Tetragonal Mg2Hf2Zr from first principles

Mg2Hf2Zr was modelled from Mg2Hf2Ti (I4/mmm) by replacing Ti by Zr.

Method
The geometry is from r2SCAN (VASP, 500 eV cutoff) under symmetry constraints. Values from PBEsol (VASP) and the machine-learned potential PET-OMat-S follow a separate relaxation.

Computing times, on virtual CPUs of a shared Intel Xeon server
Method | k-points | One run
r2SCAN (VASP) | 11×11×11 | 3 min on 2 CPUs
PBEsol (VASP) | 11×11×11 | 2.6 min on 1 CPU
v2-sregTM (VASP) | 11×11×11 | 3.5 min on 1 CPU
PET-OMat-S | n/a | under 1 s on 1 CPU
One run is the wall time to compute the 5-atom cell from scratch, at fixed geometry with those k-points, plus any analysis of its bands, orbitals and charges, which differs between methods.

The density of states is a broadened average over interpolated bands, and can be 20% or more from the value at the Fermi level itself.

Properties
Property | r2SCAN | PBEsol | PET-OMat-S
Formation energy (eV/atom) | 0.034 | 0.028 | 0.026
Volume per atom (Å³) | 22.28 | 21.78 | 22.52
Bulk modulus (GPa) | n/a | n/a | 66
Density of states at E_F (states/eV per atom) | 0.67 | 0.67 | n/a

It has no band gap in r2SCAN.

Stability
At 0 K, PET-OMat-S finds no imaginary vibration in a supercell of 80 atoms. In r2SCAN it is unstable against its elements.

Structure
{"space_group": "I4/mmm (No. 139)", "abc_angstrom": [3.159, 3.159, 22.333], "angles": [90, 90, 90], "sites": [["Mg", "4e", 0, 0, 0.201], ["Zr", "2a", 0, 0, 0], ["Hf", "4e", 0, 0, 0.4008]]}